Relaxed structures: NbP

In NbP, every P atom was replaced by N or As. Each began in the structure of NbP, and the atoms and the lattice relaxed within its symmetry.

NbP (I41md), relaxed in PBEsol (VASP):
{"group": "I4_1md", "cell": {"a": 3.319, "c": 11.286}, "sites": [["Nb", "4a", 0, 0, 0.4998], ["P", "4a", 0, 0, 0.9176]]}

NbP (I41md), relaxed in AM05 (SIESTA):
{"group": "I4_1md", "cell": {"a": 3.319, "c": 11.269}, "sites": [["Nb", "4a", 0, 0, 0.4997], ["P", "4a", 0, 0, 0.9176]]}

NbN (I41md), relaxed in PBEsol (VASP):
{"group": "I4_1md", "cell": {"a": 2.885, "c": 10.238}, "sites": [["N", "4a", 0, 0, 0.9178], ["Nb", "4a", 0, 0, 0.4996]]}

NbN (I41md), relaxed in AM05 (SIESTA):
{"group": "I4_1md", "cell": {"a": 2.887, "c": 10.244}, "sites": [["N", "4a", 0, 0, 0.9177], ["Nb", "4a", 0, 0, 0.4996]]}

NbAs (I41md), relaxed in PBEsol (VASP):
{"group": "I4_1md", "cell": {"a": 3.44, "c": 11.6}, "sites": [["As", "4a", 0, 0, 0.9179], ["Nb", "4a", 0, 0, 0.4994]]}

NbAs (I41md), relaxed in AM05 (SIESTA):
{"group": "I4_1md", "cell": {"a": 3.446, "c": 11.622}, "sites": [["As", "4a", 0, 0, 0.9179], ["Nb", "4a", 0, 0, 0.4994]]}

NbAs (I41md), held on the lattice of NbP, relaxed in PBEsol (VASP):
{"group": "I4_1md", "cell": {"a": 3.319, "c": 11.286}, "sites": [["As", "4a", 0, 0, 0.9179], ["Nb", "4a", 0, 0, 0.4995]]}

NbAs (I41md), held on the lattice of NbP, relaxed in AM05 (SIESTA):
{"group": "I4_1md", "cell": {"a": 3.319, "c": 11.269}, "sites": [["As", "4a", 0, 0, 0.9179], ["Nb", "4a", 0, 0, 0.4994]]}
